Relaxed structures: CoS2

Films of CoS2 with (001) faces were cut to different thicknesses. Each has the bulk's composition, and bare surfaces. The in-plane lattice was held at the bulk's, and all atoms relaxed.

CoS2 (Pa-3), spin-polarized, relaxed in PBEsol (VASP):
{"group": "Pa-3", "cell": {"a": 5.397}, "sites": [["Co", "4a", 0, 0, 0], ["S", "8c", 0.1167, 0.6167, 0.8833]]}

The (001) surface of CoS2 (Pa-3), 5.4 Å film, spin-polarized, relaxed in PBEsol (VASP):
12
Lattice="5.3972 0 0 0 5.3972 0 0 0 16.9585" pbc="T T F"
S 4.727 2.019 6.492
S 3.369 4.717 6.492
Co 5.343 0.041 7.226
Co 2.753 2.739 7.226
S 2.073 0.639 7.604
S 0.626 3.338 7.604
S 4.772 0.639 9.354
S 3.324 3.338 9.354
Co 2.644 0.041 9.733
Co 0.055 2.739 9.733
S 2.028 2.019 10.466
S 0.67 4.717 10.466

The (001) surface of CoS2 (Pa-3), 8.1 Å film, spin-polarized, relaxed in PBEsol (VASP):
18
Lattice="5.3972 0 0 0 5.3972 0 0 0 19.6571" pbc="T T F"
S 4.714 1.95 6.498
S 3.382 4.648 6.498
Co 2.763 2.675 7.25
Co 5.332 5.373 7.25
S 2.07 0.58 7.613
S 0.629 3.279 7.613
S 4.764 0.623 9.231
S 3.331 3.322 9.231
Co 2.699 0 9.829
Co 0 2.699 9.829
S 2.066 2.075 10.426
S 0.633 4.774 10.426
S 4.769 2.118 12.044
S 3.327 4.817 12.044
Co 0.065 0.024 12.407
Co 2.634 2.723 12.407
S 2.015 0.749 13.159
S 0.683 3.447 13.159

The (001) surface of CoS2 (Pa-3), 10.8 Å film, spin-polarized, relaxed in PBEsol (VASP):
24
Lattice="5.3972 0 0 0 5.3972 0 0 0 22.3558" pbc="T T F"
S 4.718 1.998 6.472
S 3.377 4.696 6.472
Co 5.339 0.012 7.228
Co 2.757 2.71 7.228
S 2.071 0.624 7.569
S 0.627 3.323 7.569
S 4.761 0.651 9.209
S 3.335 3.35 9.209
Co 2.716 0.018 9.865
Co 5.38 2.717 9.865
S 2.071 2.094 10.446
S 0.628 4.793 10.446
S 4.769 2.094 11.91
S 3.327 4.793 11.91
Co 0.017 0.018 12.491
Co 2.681 2.717 12.491
S 2.062 0.651 13.146
S 0.637 3.35 13.146
S 4.77 0.624 14.787
S 3.326 3.323 14.787
Co 2.641 0.012 15.128
Co 0.058 2.71 15.128
S 2.02 1.998 15.884
S 0.679 4.696 15.884
